Crystal record: SrMg5S6 (C2/m)

SrMg5S6 was modelled from SrCa5Se6 (C2/m) by replacing Ca by Mg, then replacing Se by S.

Method
The geometry is from HSE06 (VASP, 450 eV cutoff) under symmetry constraints. Values from r2SCAN (VASP) and the machine-learned potential PET-OMAD-S follow a separate relaxation.

Computing times, on virtual CPUs of a shared AMD EPYC server
Method | k-points | One run
HSE06 (VASP) | 3×3×3 | not given
r2SCAN (VASP) | 4×4×4 | not given
SCAN+rVV10 (VASP) | 4×4×4 | not given
GLLB-SC (GPAW) | 4×4×4 | 2.9 min on 2 CPUs
ωB97X (VASP) | 3×3×2 | not given
PET-OMAD-S | n/a | under 1 s on 1 CPU
One run is the wall time to compute the 12-atom cell from scratch, at fixed geometry with those k-points, plus any analysis of its bands, orbitals and charges, which differs between methods. Semilocal runs correct the energies, forces and stresses of HSE06 (VASP) for a coarse k-mesh, and a single run's time leaves them out.

The formation energy's elemental references include the S8 molecule. The HSE06 k-mesh is coarse, which can put its gap about 0.05 eV off.

Structure
data_SrMg5S6
_symmetry_space_group_name_H-M 'C2/m'
_symmetry_Int_Tables_number 12
_cell_length_a 6.552
_cell_length_b 11.371
_cell_length_c 6.538
_cell_angle_alpha 90
_cell_angle_beta 109.48
_cell_angle_gamma 90
loop_
_atom_site_label
_atom_site_fract_x
_atom_site_fract_y
_atom_site_fract_z
Mg1 0 0.5 0.5
Mg2 0 0.3311 0
Mg3 0 0.1665 0.5
S1 0.2644 0 0.7314
S2 0.2663 0.1782 0.258
Sr1 0 0 0

Stability
At 0 K, PET-OMAD-S finds no imaginary vibration at the zone centre.

Properties
Band gap (eV): HSE06 gives 4.13, r2SCAN gives 3.75
Formation energy (eV/atom): HSE06 gives −1.632, r2SCAN gives −1.753, PET-OMAD-S gives −1.573
Volume per atom (Å³): HSE06 gives 19.13, r2SCAN gives 19.22, PET-OMAD-S gives 18.90
Bulk modulus (GPa): PET-OMAD-S gives 68

In HSE06 the gap is indirect; the valence edge is mainly S p. ωB97X typically makes a semiconductor's gap 4.2 eV too wide. The hybrid ωB97X in the program VASP disagrees on the band gap, giving 9.09 eV. GLLB-SC in the program GPAW disagrees on the band gap, giving 5.86 eV.